Orthorhombic Pb4SSeTe2 from first principles

Pb4SSeTe2 was built from Ge4SSeTe2 (P4/mmm; itself made from GeSe by substitution) by replacing Ge by Pb, then rearranging the S and Te atoms into a pattern of space group Imm2.

Method
HSE06: hybrid DFT (VASP), gave the structure
r2SCAN: meta-GGA DFT (VASP), relaxed for itself

Computing times, on virtual CPUs of a shared Intel Xeon server
Method | k-points | One run
HSE06 (VASP) | 2×2×2 | 5.3 min on 16 CPUs
r2SCAN (VASP) | 4×4×4 | 4.5 min on 6 CPUs
LAK (VASP) | 4×4×4 | 9.5 min on 1 CPU
One run is the wall time to compute the 16-atom cell from scratch, at fixed geometry with those k-points, plus any analysis of its bands, orbitals and charges, which differs between methods. Semilocal runs correct the energies, forces and stresses of HSE06 (VASP) for a coarse k-mesh, and a single run's time leaves them out.

A machine-learned potential finds that this structure, once disturbed, distorts and gains at least 7 meV per atom. Spin-orbit coupling is left out of the properties listed below, though the crystal holds Pb and Te. The formation energy's elemental references include the S8 molecule. The HSE06 k-mesh is coarse, which can put its gap about 0.1 eV off.

Structure
The crystal is orthorhombic (Imm2). Its primitive cell in POSCAR format:
Pb4SSeTe2
1.0
-4.4766 4.4766 0
-4.4701 -4.4701 0
4.4734 -0.0033 12.6453
S Te Pb Se
2 4 8 2
Direct
0.9987 0.4987 0.9974
0.3761 0.3761 0.7521
0.5044 0.0044 0.0088
0.8778 0.8778 0.7555
0.1315 0.1315 0.2629
0.6236 0.6236 0.2472
0.0019 0.0019 0.0038
0.4885 0.4885 0.977
0.3678 0.8678 0.7355
0.8746 0.3746 0.7491
0.2577 0.2577 0.5155
0.748 0.748 0.496
0.1095 0.6095 0.2191
0.6301 0.1301 0.2601
0.2532 0.7532 0.5065
0.7567 0.2567 0.5135

Stability
At 0 K, the machine-learned potential PET-OMAD-S finds it unstable, with imaginary vibration at the zone centre (down to 62i cm⁻¹). In HSE06 another ordering, of space group P4mm, lies 6 meV/atom lower.

Properties
Property | Method and value
Band gap (eV) | HSE06 gives 0.75, r2SCAN gives 0.59
Formation energy (eV/atom) | HSE06 gives −0.478, r2SCAN gives −0.548
Volume per atom (Å³) | HSE06 gives 31.63, r2SCAN gives 31.83
Harmonic-mean electron mass (m_e) | r2SCAN gives 0.289

HLE16 in the program VASP disagrees on the band gap, giving 1.26 eV. PBEsol in the program VASP disagrees on the band gap, giving 0.19 eV.